Relaxed structures: Zr2HfSiO8

One point defect at a time was put into Zr2HfSiO8: O vacancy (site 2 of 4); Hf-on-Zr antisite (site 1 of 2); Zr vacancy (site 2 of 2). The perfect cell has 24 atoms. Its lattice was held, and the atoms relaxed.

A neutral O vacancy (site 2 of 4) in Zr2HfSiO8 (Cmm2), 24-atom cell, relaxed in PBE (Quantum ESPRESSO):
23
Lattice="0 6.6655 0 -6.6882 0 0 3.3441 -3.3327 6.2728" pbc="T T T"
Zr -0.2 0 1.626
Zr -3.248 3.333 1.638
O -3.218 1.209 1.734
O -3.218 5.456 1.734
O -0.069 2.106 1.793
O -0.069 4.559 1.793
O 1.48 0 3.016
O -4.809 3.333 3.047
Si -3.365 0 3.143
Si 0.004 3.333 3.141
O -1.48 0 3.262
O -1.88 3.333 3.27
O 0.102 -2.116 4.535
O -3.412 -1.233 4.491
O -3.412 1.233 4.491
O 0.102 2.116 4.535
Hf 0.098 0 4.613
Hf -3.467 3.333 4.649
Zr -3.3 0 6.272
O -1.243 0 6.26
O 1.317 0 6.259
O -2.118 3.333 6.269
Zr -0.097 3.333 6.266

A neutral Hf-on-Zr antisite (site 1 of 2) in Zr2HfSiO8 (Cmm2), 24-atom cell, relaxed in PBE (Quantum ESPRESSO):
24
Lattice="0 6.6655 0 -6.6882 0 0 3.3441 -3.3327 6.2728" pbc="T T T"
Hf -3.344 0 -0.001
Zr 0 3.333 0
Zr 0 0 1.633
Zr -3.344 3.333 1.634
O -3.344 1.218 1.755
O 0 2.115 1.774
O 0 4.551 1.774
O -3.344 5.447 1.755
Si -3.344 0 3.136
O -1.464 0 3.139
O 1.464 0 3.139
O -4.808 3.333 3.143
O -1.88 3.333 3.143
Si 0 3.333 3.147
O 0 -2.108 4.524
O -3.344 -1.225 4.505
O -3.344 1.225 4.505
O 0 2.108 4.524
Hf 0 0 4.637
Hf -3.344 3.333 4.638
O -1.287 0 6.261
O 1.287 0 6.261
O -2.053 3.333 6.261
O 2.053 3.333 6.261

A neutral Zr vacancy (site 2 of 2) in Zr2HfSiO8 (Cmm2), 24-atom cell, spin-polarized, relaxed in PBE (Quantum ESPRESSO):
23
Lattice="0 6.6655 0 -6.6882 0 0 3.3441 -3.3327 6.2728" pbc="T T T"
Zr -3.344 0 0.064
Zr -3.344 3.333 1.589
O -3.344 1.238 1.808
O 0 2.279 1.815
O 0 4.386 1.815
O -3.344 5.428 1.808
Si -3.344 0 3.12
O -4.832 3.333 3.128
O -1.857 3.333 3.128
O -1.623 0 3.236
O 1.623 0 3.236
Si 0 3.333 3.252
Hf 0 0 4.421
O 0 -2.097 4.496
O -3.344 -1.246 4.499
O -3.344 1.246 4.499
O 0 2.097 4.496
Hf -3.344 3.333 4.779
Zr -3.344 0 6.204
O -1.276 0 6.205
O 1.276 0 6.205
O -1.989 3.333 6.191
O 1.989 3.333 6.191
